Relaxed structures: Fe3Al2Si3

In Fe3Al2Si3, one Al atom in 8 (15-fold site) was replaced by Hg or Tl. All runs used one cell of 32 atoms, in which the atoms and the lattice relaxed.

Hg substituting for Al (15-fold site) in Fe3Al2Si3 (P-1), 1 in 8, relaxed in r2SCAN:
32
Lattice="-3.3716 -6.1902 0.061 2.4817 -1.9362 6.8737 -5.779 6.1758 0.0299" pbc="T T T"
Fe -3.202 -4.383 0.392
Al -6.976 -2.102 0.384
Al -2.406 -2.107 0.371
Fe -4.456 1.865 0.43
Si -5.658 -0.07 0.809
Si -1.08 -0.08 0.804
Fe -3.405 -0.244 1.632
Fe -7.985 -0.318 1.697
Hg -4.535 -2.767 1.942
Al -5.675 3.453 1.909
Si -2.098 -4.341 2.434
Si -3.367 1.863 2.457
Fe -5.62 0.987 2.906
Fe -1.042 0.952 2.905
Si -6.765 -1.186 3.338
Si -2.186 -1.152 3.251
Si 0.101 -0.802 3.666
Si -4.47 -0.743 3.728
Fe -1.061 -2.94 4.043
Fe -5.694 -2.994 4.212
Si -3.348 -3.827 4.525
Si -4.561 2.361 4.541
Al -0.973 -5.385 5.048
Al -2.194 0.769 5.05
Fe 1.324 -1.654 5.293
Fe -3.237 -1.648 5.308
Si -1.002 -1.839 6.119
Si -5.577 -1.87 6.19
Fe -2.193 -3.754 6.444
Al 0.319 0.188 6.492
Fe -3.42 2.388 6.535
Al -4.261 0.169 6.577

Hg substituting for Al (15-fold site) in Fe3Al2Si3 (P-1), 1 in 8, relaxed in PBEsol:
32
Lattice="-3.3714 -6.1845 0.0593 2.4814 -1.9324 6.8621 -5.7729 6.1669 0.0288" pbc="T T T"
Fe -3.202 -4.381 0.39
Al -6.972 -2.105 0.387
Al -2.407 -2.11 0.371
Fe -4.45 1.858 0.426
Si -5.655 -0.07 0.819
Si -1.081 -0.079 0.811
Fe -3.404 -0.246 1.621
Fe -7.98 -0.318 1.69
Hg -4.522 -2.75 1.945
Al -5.664 3.454 1.915
Si -2.093 -4.335 2.424
Si -3.348 1.861 2.444
Fe -5.616 0.994 2.9
Fe -1.044 0.961 2.898
Si -2.182 -1.173 3.227
Si -6.757 -1.212 3.309
Si 0.104 -0.776 3.677
Si -4.465 -0.72 3.734
Fe -1.06 -2.945 4.033
Fe -5.69 -3.005 4.198
Si -3.359 -3.818 4.517
Si -4.564 2.36 4.535
Al -0.986 -5.389 5.028
Al -2.195 0.761 5.033
Fe 1.327 -1.652 5.286
Fe -3.233 -1.648 5.3
Si -0.996 -1.839 6.095
Si -5.57 -1.872 6.166
Fe -2.195 -3.746 6.435
Al 0.323 0.187 6.499
Fe -3.417 2.388 6.525
Al -4.255 0.169 6.565

Tl substituting for Al (15-fold site) in Fe3Al2Si3 (P-1), 1 in 8, relaxed in r2SCAN:
32
Lattice="-3.3903 -6.2357 0.0691 2.4744 -1.9479 6.8644 -5.7662 6.1966 0.0268" pbc="T T T"
Al -2.383 -2.111 0.346
Fe -3.223 -4.405 0.406
Al -6.998 -2.133 0.384
Fe -4.45 1.861 0.426
Si -5.67 -0.076 0.806
Si -1.086 -0.059 0.791
Fe -3.408 -0.259 1.637
Fe -7.991 -0.338 1.699
Tl -4.548 -2.799 1.948
Al -5.678 3.452 1.899
Si -2.094 -4.386 2.439
Si -3.401 1.832 2.469
Fe -1.033 0.935 2.905
Fe -5.627 0.961 2.909
Si -6.773 -1.199 3.344
Si -2.19 -1.166 3.257
Si 0.097 -0.825 3.657
Si -4.47 -0.728 3.765
Fe -1.066 -2.963 4.044
Fe -5.701 -3.015 4.191
Si -3.355 -3.873 4.538
Si -4.565 2.369 4.541
Al -2.195 0.78 5.038
Al -0.975 -5.423 5.051
Fe -3.245 -1.685 5.312
Fe 1.322 -1.673 5.28
Si -1.012 -1.879 6.133
Si -5.596 -1.906 6.193
Al 0.292 0.181 6.407
Fe -2.211 -3.805 6.463
Fe -3.417 2.389 6.521
Al -4.266 0.153 6.567

Tl substituting for Al (15-fold site) in Fe3Al2Si3 (P-1), 1 in 8, relaxed in PBEsol:
32
Lattice="-3.3897 -6.2271 0.0659 2.4755 -1.9427 6.8556 -5.7625 6.1867 0.0263" pbc="T T T"
Al -2.385 -2.112 0.343
Fe -3.222 -4.401 0.402
Al -6.995 -2.135 0.388
Fe -4.446 1.853 0.423
Si -5.668 -0.075 0.815
Si -1.086 -0.061 0.799
Fe -3.408 -0.261 1.627
Fe -7.988 -0.336 1.69
Al -5.667 3.455 1.907
Tl -4.531 -2.779 1.95
Si -2.089 -4.379 2.43
Si -3.381 1.831 2.456
Fe -1.037 0.944 2.899
Fe -5.624 0.968 2.905
Si -2.185 -1.183 3.234
Si -6.766 -1.22 3.317
Si 0.101 -0.797 3.668
Si -4.464 -0.704 3.772
Fe -1.065 -2.965 4.034
Fe -5.699 -3.023 4.176
Si -3.365 -3.861 4.531
Si -4.569 2.368 4.534
Al -0.99 -5.425 5.031
Al -2.195 0.771 5.025
Fe -3.242 -1.682 5.304
Fe 1.326 -1.669 5.275
Si -1.009 -1.876 6.107
Si -5.588 -1.905 6.168
Al 0.299 0.177 6.426
Fe -2.213 -3.794 6.454
Fe -3.413 2.39 6.513
Al -4.259 0.154 6.56
